Relaxed structures: Pt3S2Se4

In Pt3S2Se4, one S atom in 8 (site 1 of 2) was replaced by Cl or Sb. All runs used one cell of 36 atoms, in which the atoms and the lattice relaxed.

Cl substituting for S (site 1 of 2) in Pt3S2Se4 (P3m1), 1 in 8, relaxed in r2SCAN+D3(BJ) (VASP):
{"group": "P3m1", "cell": {"a": 7.348, "c": 15.588}, "sites": [["Cl", "1a", 0, 0, 0.5765], ["Pt", "1b", "1/3", "2/3", 0.0033], ["Pt", "1b", "1/3", "2/3", 0.3266], ["Pt", "1b", "1/3", "2/3", 0.6617], ["Pt", "3d", 0.3333, 0.1666, 0.0048], ["Pt", "3d", 0.3337, 0.1668, 0.3279], ["Pt", "3d", 0.345, 0.1725, 0.665], ["S", "1a", 0, 0, 0.2521], ["S", "3d", 0.5006, 0.0012, 0.2518], ["S", "3d", 0.5017, 0.0033, 0.5868], ["Se", "1a", 0, 0, 0.9195], ["Se", "1c", "2/3", "1/3", 0.0898], ["Se", "1c", "2/3", "1/3", 0.4118], ["Se", "1c", "2/3", "1/3", 0.7518], ["Se", "3d", 0.1669, 0.3339, 0.7462], ["Se", "3d", 0.1674, 0.3348, 0.0893], ["Se", "3d", 0.1677, 0.3354, 0.4113], ["Se", "3d", 0.5012, 0.0025, 0.9192]]}

Cl substituting for S (site 1 of 2) in Pt3S2Se4 (P3m1), 1 in 8, relaxed in rev-vdW-DF2 (VASP):
{"group": "P3m1", "cell": {"a": 7.44, "c": 14.935}, "sites": [["Cl", "1a", 0, 0, 0.5725], ["Pt", "1b", "1/3", "2/3", 0.0035], ["Pt", "1b", "1/3", "2/3", 0.3259], ["Pt", "1b", "1/3", "2/3", 0.6616], ["Pt", "3d", 0.3331, 0.1666, 0.0047], ["Pt", "3d", 0.3338, 0.1669, 0.3277], ["Pt", "3d", 0.3442, 0.1721, 0.6649], ["S", "1a", 0, 0, 0.2489], ["S", "3d", 0.5008, 0.0015, 0.2485], ["S", "3d", 0.5018, 0.0037, 0.5838], ["Se", "1a", 0, 0, 0.9155], ["Se", "1c", "2/3", "1/3", 0.0935], ["Se", "1c", "2/3", "1/3", 0.4156], ["Se", "1c", "2/3", "1/3", 0.7564], ["Se", "3d", 0.1667, 0.3333, 0.7496], ["Se", "3d", 0.1672, 0.3343, 0.093], ["Se", "3d", 0.1681, 0.3361, 0.4147], ["Se", "3d", 0.5013, 0.0025, 0.9153]]}

Sb substituting for S (site 1 of 2) in Pt3S2Se4 (P3m1), 1 in 8, relaxed in r2SCAN+D3(BJ) (VASP):
{"group": "P3m1", "cell": {"a": 7.4, "c": 15.161}, "sites": [["Pt", "1b", "1/3", "2/3", 0.0063], ["Pt", "1b", "1/3", "2/3", 0.3298], ["Pt", "1b", "1/3", "2/3", 0.6576], ["Pt", "3d", 0.3332, 0.1666, 0.0052], ["Pt", "3d", 0.3339, 0.1669, 0.3309], ["Pt", "3d", 0.343, 0.1715, 0.6596], ["S", "1a", 0, 0, 0.2532], ["S", "3d", 0.5009, 0.0018, 0.2537], ["S", "3d", 0.5025, 0.005, 0.5832], ["Sb", "1a", 0, 0, 0.5636], ["Se", "1a", 0, 0, 0.9186], ["Se", "1c", "2/3", "1/3", 0.0913], ["Se", "1c", "2/3", "1/3", 0.4164], ["Se", "1c", "2/3", "1/3", 0.7627], ["Se", "3d", 0.0006, 0.5003, 0.919], ["Se", "3d", 0.1651, 0.3303, 0.7411], ["Se", "3d", 0.1661, 0.3321, 0.4158], ["Se", "3d", 0.1663, 0.3325, 0.0917]]}

Sb substituting for S (site 1 of 2) in Pt3S2Se4 (P3m1), 1 in 8, relaxed in rev-vdW-DF2 (VASP):
{"group": "P3m1", "cell": {"a": 7.476, "c": 14.84}, "sites": [["Pt", "1b", "1/3", "2/3", 0.006], ["Pt", "1b", "1/3", "2/3", 0.3273], ["Pt", "1b", "1/3", "2/3", 0.6594], ["Pt", "3d", 0.333, 0.1665, 0.0051], ["Pt", "3d", 0.3341, 0.1671, 0.3287], ["Pt", "3d", 0.3432, 0.1716, 0.662], ["S", "1a", 0, 0, 0.2492], ["S", "3d", 0.5011, 0.0021, 0.2498], ["S", "3d", 0.5026, 0.0053, 0.5832], ["Sb", "1a", 0, 0, 0.5636], ["Se", "1a", 0, 0, 0.9161], ["Se", "1c", "2/3", "1/3", 0.0936], ["Se", "1c", "2/3", "1/3", 0.417], ["Se", "1c", "2/3", "1/3", 0.767], ["Se", "3d", 0.1653, 0.3307, 0.7454], ["Se", "3d", 0.1664, 0.3327, 0.4157], ["Se", "3d", 0.1664, 0.3327, 0.0938], ["Se", "3d", 0.5, 0, 0.9167]]}
